Relaxed structures: SnSi5N8

In SnSi5N8, one N atom in 16 (site 6 of 8) was replaced by O or Se. All runs used one cell of 28 atoms, in which the atoms and the lattice relaxed.

O substituting for N (site 6 of 8) in SnSi5N8 (Pm), 1 in 16, spin-polarized, relaxed in r2SCAN (VASP):
28
Lattice="0 -5.9089 0 8.0012 0 -0.0258 3.9758 2.9544 6.6229" pbc="T T T"
N 5.52 -2.954 0.177
N 5.53 0 0.21
Si 5.471 -4.416 1.171
Si 5.471 -1.493 1.171
O 8.714 0 1.498
Sn 2.309 -4.524 1.601
Sn 2.309 -1.384 1.601
N 1.162 -2.954 1.924
N 4.192 -4.381 2.317
N 6.802 -4.398 2.287
N 4.192 -1.528 2.317
N 6.802 -1.51 2.287
Si 7.682 -2.954 2.707
Si 7.55 0 2.668
Si 4.28 -1.485 4.037
Si 4.28 1.485 4.037
N 8.073 0 4.31
N 8.058 -2.954 4.385
N 5.079 0 4.539
N 5.066 -2.954 4.578
N 10.562 -1.476 4.579
N 10.562 1.476 4.579
Si 9.681 0 5.05
Si 9.674 -2.954 5.066
Si 6.632 -2.954 5.383
Si 6.636 0 5.373
N 6.694 -1.471 6.241
N 6.694 1.471 6.241

O substituting for N (site 6 of 8) in SnSi5N8 (Pm), 1 in 16, spin-polarized, relaxed in PBEsol (VASP):
28
Lattice="0 -5.9196 0 8.0119 0 -0.0332 3.9749 2.9598 6.6248" pbc="T T T"
N 5.531 -2.96 0.158
N 5.54 0 0.194
Si 5.463 -4.423 1.151
Si 5.463 -1.496 1.151
O 8.703 0 1.473
Sn 2.295 -4.532 1.62
Sn 2.295 -1.388 1.62
N 9.15 -2.96 1.872
N 4.188 -4.386 2.312
N 6.787 -4.406 2.288
N 4.188 -1.534 2.312
N 6.787 -1.514 2.288
Si 7.673 -2.96 2.703
Si 7.543 0 2.663
Si 4.297 -1.487 4.036
Si 4.297 1.487 4.036
N 8.083 0 4.306
N 8.069 -2.96 4.381
N 5.096 0 4.545
N 5.081 -2.96 4.588
N 10.582 -1.479 4.562
N 10.582 1.479 4.562
Si 9.697 0 5.03
Si 9.691 -2.96 5.051
Si 6.651 -2.96 5.398
Si 6.657 0 5.386
N 6.723 -1.474 6.263
N 6.723 1.474 6.263

Se substituting for N (site 6 of 8) in SnSi5N8 (Pm), 1 in 16, spin-polarized, relaxed in r2SCAN (VASP):
28
Lattice="0 -5.9084 0 8.0722 0 -0.1431 3.9107 2.9542 6.5729" pbc="T T T"
N 5.57 -2.954 0.134
N 5.525 0 0.184
Se 8.34 0 0.455
Si 5.43 -4.403 1.139
Si 5.43 -1.506 1.139
Sn 2.263 -4.528 1.553
Sn 2.263 -1.38 1.553
N 9.176 -2.954 1.796
N 4.147 -4.386 2.287
N 6.743 -4.375 2.303
N 4.147 -1.522 2.287
N 6.743 -1.534 2.303
Si 7.696 -2.954 2.639
Si 7.5 0 2.593
Si 4.293 -1.484 4.007
Si 4.293 1.484 4.007
N 8.154 0 4.183
N 8.126 -2.954 4.297
N 5.123 -2.954 4.501
N 10.649 -1.48 4.505
N 5.11 0 4.503
N 10.649 1.48 4.505
Si 9.732 -2.954 4.979
Si 9.754 0 4.953
Si 6.714 -2.954 5.308
Si 6.713 0 5.29
N 6.812 -1.459 6.164
N 6.812 1.459 6.164

Se substituting for N (site 6 of 8) in SnSi5N8 (Pm), 1 in 16, spin-polarized, relaxed in PBEsol (VASP):
28
Lattice="0 -5.9195 0 8.0648 0 -0.1486 3.9026 2.9598 6.5666" pbc="T T T"
N 5.571 -2.96 0.117
N 5.528 0 0.17
Se 8.308 0 0.408
Si 5.406 -4.41 1.119
Si 5.406 -1.51 1.119
Sn 2.236 -4.541 1.573
Sn 2.236 -1.378 1.573
N 9.139 -2.96 1.765
N 4.131 -4.393 2.281
N 6.714 -4.384 2.301
N 4.131 -1.526 2.281
N 6.714 -1.536 2.301
Si 7.666 -2.96 2.634
Si 7.488 0 2.574
Si 4.303 -1.485 4.002
Si 4.303 1.485 4.002
N 8.147 0 4.173
N 8.12 -2.96 4.292
N 5.129 -2.96 4.51
N 10.648 -1.483 4.485
N 5.118 0 4.51
N 10.648 1.483 4.485
Si 9.75 0 4.93
Si 9.734 -2.96 4.958
Si 6.719 -2.96 5.324
Si 6.723 0 5.298
N 6.828 -1.462 6.186
N 6.828 1.462 6.186
